Computed properties of ScAgZn2 (F-43m)

The starting structure is a calculated one from the Alexandria database (agm003168119).

Our DFT code relaxed the cell in r2SCAN, with our DFT code's soft PAW datasets, plane waves to 500 eV, Gaussian smearing of 0.1 eV. A copy was also relaxed with the hybrid HSE06 (our DFT code).

Computing times, on virtual CPUs of a shared AMD EPYC server
Method | k-points | One run
r2SCAN (our DFT code) | 10×10×10 | 27 s on 1 CPU
MS-B86bl (VASP) | 10×10×10 | not given
MS2 (VASP) | 10×10×10 | not given
HSE06 (our DFT code) | 8×8×8 | 33 s on 4 CPUs
HISS (our DFT code) | 8×8×8 | 34 s on 4 CPUs
One run is the wall time to compute the 4-atom cell from scratch, at fixed geometry with those k-points, plus any analysis of its bands, orbitals and charges, which differs between methods.

The plasma energy is the unscreened one, from the bands' slopes on the Fermi surface, which was sampled on a fine grid of its own, and not on the k-mesh. It is not the plasmon's energy, which is shifted by transitions between bands. Among metals that have been measured, Drude fits to optical data mostly come within 10% of such values for simple and noble metals. They are up to about 40% lower for transition metals and their compounds, and lower still for strongly correlated ones. The resistivity is only the part that phonons cause in a perfect, ordered crystal, by the Boltzmann equation with harmonic phonons and no thermal expansion. ABINIT's is scaled to our DFT code's PBEsol plasma energy. In tests, half of 74 compounds measured 1.1 to 2 times r2SCAN's value, or 1.2 to 2.1 times PBEsol's, in part from their defects. A quarter measured more, carbides often several times as much, and a few about a third less than was computed. HSE06 tends to make a metal's bands too wide and its moments too large, so a GGA is often nearer to measurement.

Property | Method and value
Formation energy (eV/atom) | r2SCAN gives −0.271, HSE06 gives −0.269
Volume per atom (Å³) | r2SCAN gives 16.58, HSE06 gives 17.04
Resistivity from phonons at 300 K (mean over directions), in μΩ cm | r2SCAN gives 21.9
Drude plasma energy (mean over directions), in eV | r2SCAN gives 5.14

It has no band gap in r2SCAN, and the states at the Fermi level are mainly Sc d. It has none in HSE06 or HISS either.

At 0 K, r2SCAN finds no imaginary vibration in a supercell of 256 atoms, though the machine-learned potential MACE-MPA-0 finds it unstable, with imaginary vibration in a supercell of 32 atoms (down to 27i cm⁻¹).

Cubic, F-43m (No. 216), with a = 6.425 Å
Sc 4a (0, 0, 0)
Zn 4b (0, 0, 1/2), 4d (1/4, 1/4, 3/4)
Ag 4c (1/4, 1/4, 1/4)